Crystal record: Au3I2ClBr6 (C2/m)

This crystal was derived from AgIBr2 (C2/m) by replacing 33.3% of the I by Cl in an ordered pattern, then replacing Ag by Au.

Structure relaxed by r2SCAN in our DFT code. Relaxed separately: PBEsol (our DFT code) and SOGGA (VASP).

Computing times, on virtual CPUs of a shared AMD EPYC server
Method | k-points | One run
r2SCAN (our DFT code) | 4×4×3 | 74 s on 1 CPU
r2SCAN (GPAW) | 4×4×3 | not given
PBEsol (our DFT code) | 4×4×3 | 41 s on 1 CPU
SOGGA (VASP) | 4×4×3 | not given
revTPSS (VASP) | 4×4×3 | not given
HSE06 (our DFT code) | 2×2×2 | 52 s on 1 CPU
One run is the wall time to compute the 12-atom cell from scratch, at fixed geometry with those k-points, plus any analysis of its bands, orbitals and charges, which differs between methods.

An atom moved by 1.2 Å as the cell relaxed, so its bonds may not be those that it was built with. The cell's proportions changed by 54% as it relaxed. A machine-learned potential finds that this structure, once disturbed, distorts and gains at least 63 meV per atom. The formation energy's elemental references include the Br2 molecule and the I2 molecule. SOGGA is a GGA for solids, which keeps the gradient expansion to second order.

The crystal is monoclinic, C2/m (No. 12), with a = 7.979 Å, b = 11.557 Å, c = 9.139 Å, β = 115.7°. Its sites are Br 4i (0.700, 0, 0.197), 8j (0.186, 0.1699, 0.188); Au 2a (0, 0, 0), 4g (0, 0.3431, 0); Cl 2c (0, 0, 1/2); I 4h (0, 0.3298, 1/2).

Property | r2SCAN | PBEsol | SOGGA
Formation energy (eV/atom) | −0.130 | −0.136 | −0.120
Volume per atom (Å³) | 31.65 | 30.43 | 29.63
Bulk modulus (GPa) | n/a | 24 | n/a
Shear modulus (GPa) | n/a | 6 | n/a
Debye temperature from elasticity (K) | n/a | 107 | n/a

It has no band gap in r2SCAN. The hybrid PBEsol0 in the program VASP has no result, as it ends with partly filled bands, in which exact exchange at long range can trap a run. The machine-learned potential PET-OMat-S has no result, as it relaxes the parent to another structure.

At 0 K, PBEsol finds no imaginary vibration at the zone centre.